Computed properties of SnSi2GeO8 (P-4m2)

SnSi2GeO8 was modelled from SiO2 (Fd-3m) by replacing 50% of the Si by Ge in an ordered pattern, then making a 1 + 1 superlattice of Ge and Sn (001) planes.

The geometry is from PBEsol (VASP, 520 eV cutoff) under symmetry constraints. Single-point runs followed with the hybrid HSE06@PBE (GPAW) and r2SCAN (GPAW). Values from the machine-learned potential SevenNet-l3i5 follow a separate relaxation.

Computing times, on virtual CPUs of a shared server
Method | k-points | One run
PBEsol (VASP) | 5×5×4 | not given
r2SCAN (GPAW) | 5×5×4 | 13 min on 8 CPUs
HSE06@PBE (GPAW) | 3×3×2 | 92 s on 4 CPUs
SevenNet-l3i5 | n/a | under 1 s on 1 CPU
One run is the wall time to compute the 12-atom cell from scratch, at fixed geometry with those k-points, plus any analysis of its bands, orbitals and charges, which differs between methods.

A machine-learned potential finds that this structure, once disturbed, distorts and gains at least 71 meV per atom.

Band gap (eV): PBEsol gives 3.36, HSE06@PBE gives 5.31, r2SCAN gives 4.14
Formation energy (eV/atom): PBEsol gives −2.123, SevenNet-l3i5 gives −2.051
Volume per atom (Å³): PBEsol gives 20.57, SevenNet-l3i5 gives 20.85
Harmonic-mean electron mass (m_e): PBEsol gives 0.544

In PBEsol the gap is nearly direct in this ordered cell; the valence edge is mainly O p; the conduction edge is mainly Sn s and O s.

At 0 K, PBEsol finds it unstable, with imaginary vibration at the zone centre (down to 122i cm⁻¹).

The crystal is tetragonal (P-4m2). Its primitive cell in POSCAR format:
SnSi2GeO8
1.0
5.5593 0 0
0 5.5593 0
0 0 7.9853
O Sn Ge Si
8 1 1 2
Direct
0.7655 0 0.3994
0.2597 0.5 0.8682
0.5 0.7345 0.1006
0 0.2403 0.6318
0.5 0.2655 0.1006
0 0.7597 0.6318
0.2345 0 0.3994
0.7403 0.5 0.8682
0.5 0 0.25
0 0.5 0.75
0.5 0.5 0.9828
0 0 0.5172

Si has 4 O at 1.61 to 1.62 Å; Sn has 4 O at 1.90 Å; Ge has 4 O at 1.72 Å.